Computed properties of CaLaGaPb (Amm2)

This crystal was derived from CaLaGaSi (Amm2) by replacing Si by Pb.

How was it computed?
r2SCAN: meta-GGA DFT, gave the structure
HSE06: hybrid DFT, relaxed for itself
PBEsol: plane-wave DFT, relaxed for itself
PET-OMat-S: machine-learned potential, relaxed for itself

Computing times, on virtual CPUs of a shared AMD EPYC server
Method | k-points | One run
r2SCAN | 9×9×9 | 74 s on 1 CPU
PBEsol | 9×9×9 | 45 s on 1 CPU
r2SCAN+SOC | 9×9×9 | 7.2 min on 8 CPUs
HSE06 | 7×7×7 | 62 s on 4 CPUs
PET-OMat-S | n/a | under 1 s on 1 CPU
One run is the wall time to compute the 4-atom cell from scratch, at fixed geometry with those k-points, plus any analysis of its bands, orbitals and charges, which differs between methods.

HSE06 tends to make a metal's bands too wide and its moments too large, so a GGA is often nearer to measurement. The density of states is a broadened average over interpolated bands, and can be 20% or more from the value at the Fermi level itself.

Where are the atoms?
The crystal is orthorhombic (Amm2). Its primitive cell in POSCAR format:
CaLaGaPb
1.0
4.4215 0 0
0 2.3771 5.7418
0 -2.3771 5.7418
Pb Ca Ga La
1 1 1 1
Direct
0 0.2846 0.2846
0 0.9944 0.9944
0.5 0.4457 0.4457
0.5 0.7214 0.7214

What does the calculation predict?
Formation energy (eV/atom): r2SCAN gives −0.681, HSE06 gives −0.651, PBEsol gives −0.561, PET-OMat-S gives −0.544
Volume per atom (Å³): r2SCAN gives 30.17, HSE06 gives 30.28, PBEsol gives 29.17, PET-OMat-S gives 30.63
Bulk modulus (GPa): r2SCAN gives 48, HSE06 gives 48, PBEsol gives 49, PET-OMat-S gives 43
Density of states at E_F (states/eV per atom): r2SCAN gives 0.49, HSE06 gives 0.40, PBEsol gives 0.59
Shear modulus (GPa): r2SCAN gives 29, HSE06 gives 30, PBEsol gives 27, PET-OMat-S gives 21
Debye temperature from elasticity (K): r2SCAN gives 228, HSE06 gives 232, PBEsol gives 220, PET-OMat-S gives 196
Highest phonon at Γ (cm⁻¹): HSE06 gives 170, PBEsol gives 167, PET-OMat-S gives 159

It has no band gap in r2SCAN. It has none in HSE06 either.

What is known of its stability?
At 0 K, PBEsol finds no imaginary vibration at the zone centre.